Relaxed structures: Hf2TiCrN4

Biaxial strain was applied to Hf2TiCrN4 in the (100) plane. Positive strain is tensile. Indices refer to the conventional cell of the ordered crystal (Pmm2). The atoms and the rest of the lattice relaxed, so that the only stress is the imposed one.

Hf2TiCrN4 (Pmm2), -1.6% biaxial strain in the (100) plane, spin-polarized, relaxed in PBEsol (GPAW):
{"group": "Pmm2", "cell": {"a": 3.117, "b": 4.324, "c": 5.98}, "sites": [["Cr", "1d", 0.5, 0.5, 0.7435], ["Hf", "1a", 0, 0, 0.987], ["Hf", "1d", 0.5, 0.5, 0.2618], ["N", "1b", 0, 0.5, 0.5176], ["N", "1b", 0, 0.5, 0.9921], ["N", "1c", 0.5, 0, 0.2542], ["N", "1c", 0.5, 0, 0.7382], ["Ti", "1a", 0, 0, 0.5055]]}

Hf2TiCrN4 (Pmm2), -0.8% biaxial strain in the (100) plane, spin-polarized, relaxed in PBEsol (GPAW):
{"group": "Pmm2", "cell": {"a": 3.101, "b": 4.359, "c": 6.029}, "sites": [["Cr", "1d", 0.5, 0.5, 0.7429], ["Hf", "1a", 0, 0, 0.9871], ["Hf", "1d", 0.5, 0.5, 0.2616], ["N", "1b", 0, 0.5, 0.5174], ["N", "1b", 0, 0.5, 0.9921], ["N", "1c", 0.5, 0, 0.2544], ["N", "1c", 0.5, 0, 0.7384], ["Ti", "1a", 0, 0, 0.5059]]}

Hf2TiCrN4 (Pmm2), +0.8% biaxial strain in the (100) plane, spin-polarized, relaxed in PBEsol (GPAW):
{"group": "Pmm2", "cell": {"a": 3.072, "b": 4.429, "c": 6.126}, "sites": [["Cr", "1d", 0.5, 0.5, 0.7417], ["Hf", "1a", 0, 0, 0.9873], ["Hf", "1d", 0.5, 0.5, 0.2614], ["N", "1b", 0, 0.5, 0.5172], ["N", "1b", 0, 0.5, 0.9923], ["N", "1c", 0.5, 0, 0.2548], ["N", "1c", 0.5, 0, 0.7386], ["Ti", "1a", 0, 0, 0.5067]]}

Hf2TiCrN4 (Pmm2), +1.6% biaxial strain in the (100) plane, spin-polarized, relaxed in PBEsol (GPAW):
{"group": "Pmm2", "cell": {"a": 3.058, "b": 4.464, "c": 6.175}, "sites": [["Cr", "1d", 0.5, 0.5, 0.7411], ["Hf", "1a", 0, 0, 0.9874], ["Hf", "1d", 0.5, 0.5, 0.2613], ["N", "1b", 0, 0.5, 0.5172], ["N", "1b", 0, 0.5, 0.9924], ["N", "1c", 0.5, 0, 0.2549], ["N", "1c", 0.5, 0, 0.7387], ["Ti", "1a", 0, 0, 0.507]]}

Hf2TiCrN4 (Pmm2), +1.6% biaxial strain in the (100) plane, other dimensions held, spin-polarized, relaxed in PBEsol (GPAW):
{"group": "Pmm2", "cell": {"a": 3.086, "b": 4.464, "c": 6.175}, "sites": [["Cr", "1d", 0.5, 0.5, 0.7407], ["Hf", "1a", 0, 0, 0.9872], ["Hf", "1d", 0.5, 0.5, 0.2615], ["N", "1b", 0, 0.5, 0.5165], ["N", "1b", 0, 0.5, 0.9932], ["N", "1c", 0.5, 0, 0.2543], ["N", "1c", 0.5, 0, 0.7393], ["Ti", "1a", 0, 0, 0.5073]]}
